PdHgO2 (P21/c)

This crystal was modelled from PtHgO2 (P21/c; itself made from AgO by substitution) by replacing Pt by Pd.

VASP relaxed the cell in PBEsol, with PBE PAW potentials (O, Pd, Hg), a 520 eV cutoff, Gaussian smearing of 0.1 eV.

Computing times, on virtual CPUs of a shared server
Method | k-points | One run
PBEsol (VASP) | 7×8×7 | 3.8 min on 2 CPUs
One run is the wall time to compute the 8-atom cell from scratch, at fixed geometry with those k-points, plus any analysis of its bands, orbitals and charges, which differs between methods.

Spin-orbit coupling is left out of the properties listed below, though the crystal holds Hg.

data_PdHgO2
_symmetry_space_group_name_H-M 'P21/c'
_symmetry_Int_Tables_number 14
_cell_length_a 5.071
_cell_length_b 4.294
_cell_length_c 5.498
_cell_angle_alpha 90
_cell_angle_beta 104.61
_cell_angle_gamma 90
loop_
_atom_site_label
_atom_site_fract_x
_atom_site_fract_y
_atom_site_fract_z
O1 0.6966 0.2194 0.2786
Pd1 0.5 0 0.5
Hg1 0 0 0

Pd has 4 O at 1.99 to 2.01 Å.

Property | PBEsol
Band gap (eV) | 0.82
Formation energy (eV/atom) | −0.458
Volume per atom (Å³) | 14.48

In PBEsol the gap is indirect; the valence edge is mainly Pd d and O p. The machine-learned potential CHGNet 0.3.0 has no result, as it relaxes the parent to another structure.